Ti3VPd8 (C2/m)

This crystal was derived from VPd2 (Immm) by replacing 75% of the V by Ti in an ordered pattern.

Method
The geometry is from r2SCAN (our DFT code, 500 eV cutoff) under symmetry constraints. Single-point runs followed with the hybrid HSE06 (our DFT code). Values from PBEsol (our DFT code) follow a separate relaxation.

Computing times, on virtual CPUs of a shared AMD EPYC server
Method | k-points | One run
r2SCAN (our DFT code) | 7×5×5 | 2.1 min on 2 CPUs
r2SCAN (VASP) | 7×5×5 | not given
PBEsol (our DFT code) | 7×5×5 | 2.4 min on 1 CPU
r2SCAN (our DFT code, second run) | 7×5×5 | 86 s on 2 CPUs
HSE06 (our DFT code) | 7×5×5 | 2.8 min on 16 CPUs
One run is the wall time to compute the 12-atom cell from scratch, at fixed geometry with those k-points, plus any analysis of its bands, orbitals and charges, which differs between methods.

r2SCAN tends to overstate a metal's moments. HSE06 tends to make a metal's bands too wide and its moments too large, so a GGA is often nearer to measurement. The density of states is a broadened average over interpolated bands, and can be 20% or more from the value at the Fermi level itself. Bulk Ti3VPd8 was computed with parallel spins. At its relaxed geometry under PBEsol, the lower of two antiparallel starts ends within 15 meV per magnetic atom, so the true order is left open. That test may not hold for r2SCAN, which finds much larger moments.

Structure
The crystal is monoclinic (C2/m). Its primitive cell in extended XYZ format, in Å:
12
Lattice="2.9274 3.5877 0 -4.392 1.7946 4.2713 4.392 -1.7946 4.2713" pbc="T T T"
Ti 7.254 1.781 4.271
Ti -1.464 1.794 4.271
Ti 1.529 1.806 4.271
V 4.392 1.793 4.271
Pd 2.928 0 2.904
Pd 1.455 1.782 7.179
Pd 0 3.588 2.902
Pd 0.009 0.012 2.908
Pd 0.009 0.012 5.635
Pd 2.928 0 5.639
Pd 1.455 1.782 1.363
Pd 0 3.588 5.641

Stability
At 0 K, PBEsol finds no imaginary vibration at the zone centre. Its r2SCAN energy of mixing from VPd2 and TiPd2 in the Immm structure is −5 meV/atom.

Properties
Method | Formation energy (eV/atom) | Spin moment per atom (μB) | Volume per atom (Å³) | Density of states within 0.4 eV of E_F (states/eV per atom)
r2SCAN | −0.571 | 0.16 | 14.96 | 0.63
HSE06 | n/a | 0.14 | n/a | 0.43
PBEsol | −0.558 | 0.09 | 14.53 | 0.76

It has no band gap in r2SCAN, and the states at the Fermi level are mainly Ti d and Pd d. It has none in HSE06 either. The hybrid HISS in our DFT code has no result, as its electronic state failed the program's own checks.